Zr4FePd (P4/mmm)

This crystal was built from Ti4CoPd (P4/mmm) by replacing Ti by Zr, then replacing Co by Fe.

Method
The geometry is from r2SCAN (our DFT code, 500 eV cutoff) under symmetry constraints. Single-point runs followed with PBEsol+SOC (VASP). Values from PBEsol (our DFT code) and the machine-learned potential SevenNet-l3i5 follow a separate relaxation.

Computing times, on virtual CPUs of a shared Intel Xeon server
Method | k-points | One run
r2SCAN (our DFT code) | 12×12×4 | 3.7 min on 2 CPUs
PBEsol (our DFT code) | 12×12×4 | 2.1 min on 2 CPUs
PBEsol+SOC (VASP) | 12×12×4 | not given
r2SCAN+rVV10 (our DFT code) | 12×12×4 | 91 s on 2 CPUs
TM (VASP) | 12×12×4 | not given
SevenNet-l3i5 | n/a | 2.7 s on 1 CPU
PBEsol+DMFT (w2dynamics) | 12×12×4 | not given
One run is the wall time to compute the 6-atom cell from scratch, at fixed geometry with those k-points, plus any analysis of its bands, orbitals and charges, which differs between methods. DMFT's k-points and times are for primitive cells, which can have fewer atoms, and one run covers its bands and all the iterations of its loop.

r2SCAN tends to overstate a metal's moments. The density of states is a broadened average over interpolated bands, and can be 20% or more from the value at the Fermi level itself. Bulk Zr4FePd was computed with parallel spins. At its relaxed geometry under PBEsol, one antiparallel start ends within 15 meV per magnetic atom, so the true order is left open. That test may not hold for r2SCAN, which finds much larger moments.

Structure
The crystal is tetragonal (P4/mmm). Its primitive cell in extended XYZ format, in Å:
6
Lattice="3.2941 0 0 0 3.2941 0 0 0 10.6796" pbc="T T T"
Zr 0 0 3.631
Zr 0 0 7.049
Zr 1.647 1.647 1.556
Zr 1.647 1.647 9.124
Fe 0 0 0
Pd 1.647 1.647 5.34

Stability
At 0 K, r2SCAN finds no imaginary vibration at the zone centre, though SevenNet-l3i5 finds it unstable, with imaginary vibration in a supercell of 24 atoms (down to 55i cm⁻¹).

Properties
Formation energy (eV/atom): r2SCAN gives −0.239, PBEsol gives −0.293, SevenNet-l3i5 gives −0.309
Spin moment per atom (μB): r2SCAN gives 0.20, PBEsol gives 0.06, PBEsol+SOC gives 0.14
Volume per atom (Å³): r2SCAN gives 19.31, PBEsol gives 18.42, SevenNet-l3i5 gives 19.36
Bulk modulus (GPa): PBEsol gives 130, SevenNet-l3i5 gives 126
Density of states at E_F (states/eV per atom): r2SCAN gives 0.98, PBEsol gives 1.01, PBEsol+SOC gives 1.07
Shear modulus (GPa): PBEsol gives 40, SevenNet-l3i5 gives 23

It has no band gap in r2SCAN, and the states at the Fermi level are mainly Zr d and Fe d. Dynamical mean-field theory (PBEsol+DMFT in w2dynamics; U = 6.6 eV and J = 0.82 eV on Fe d; U = 5.1 eV and J = 0.7 eV on Pd d) describes the paramagnet at 600 K. Such results depend on U and J. The paramagnet is a Fermi liquid. It has a mass enhancement of 1.3 and unscreened d moments of up to 0.8 μB.